Relaxed structures: CdP4

Films of CdP4 with (010) faces were cut to different thicknesses. Each has the bulk's composition, and bare surfaces. The in-plane lattice was held at the bulk's, and all atoms relaxed.

The (010) surface of CdP4 (P21/c), 5.1 Å film, relaxed in PBEsol (GPAW):
10
Lattice="7.6015 -0.0005 0 -0.8327 5.1564 0 0 0 17.72" pbc="T T F"
P 6.072 2.516 7.045
P 1.635 0.929 7.053
P 0.511 2.51 7.797
Cd 3.974 0.437 8.127
P 5.147 3.919 8.419
P 1.346 3.92 9.301
Cd 0.173 0.437 9.593
P 4.312 2.51 9.923
P 5.436 0.929 10.667
P 2.271 2.516 10.675

The (010) surface of CdP4 (P21/c), 7.7 Å film, relaxed in PBEsol (GPAW):
15
Lattice="7.6015 -0.0005 0 -0.8327 5.1564 0 0 0 20.2803" pbc="T T F"
P 1 0.519 6.719
P 6.568 3.646 6.988
Cd 3.316 0.173 8.02
P 0.094 1.974 8.166
P 4.946 4.196 8.508
P 1.157 3.552 9.268
P 4.245 2.267 9.443
Cd 0 0 10.14
P 2.524 2.889 10.838
P 5.611 1.604 11.012
P 1.823 0.959 11.772
P 6.675 3.182 12.114
Cd 3.452 4.983 12.26
P 0.2 1.51 13.292
P 5.769 4.637 13.561

The (010) surface of CdP4 (P21/c), 10.2 Å film, relaxed in PBEsol (GPAW):
20
Lattice="7.6015 -0.0005 0 -0.8327 5.1564 0 0 0 22.8407" pbc="T T F"
P 6.234 2.463 6.975
P 1.866 0.262 7.316
Cd 4.443 0.616 7.586
P 0.407 1.813 8.268
P 5.211 3.834 8.403
P 0.921 3.9 8.975
P 4.201 2.356 9.64
Cd 7.312 0.198 10.265
P 2.478 3.481 10.557
P 5.406 1.699 11.314
P 1.605 1.7 11.526
P 6.278 3.481 12.284
Cd 3.511 0.198 12.576
P 0.401 2.357 13.201
P 4.722 3.9 13.866
P 1.41 3.835 14.438
P 4.208 1.813 14.572
Cd 0.643 0.616 15.255
P 5.666 0.261 15.525
P 2.433 2.463 15.866
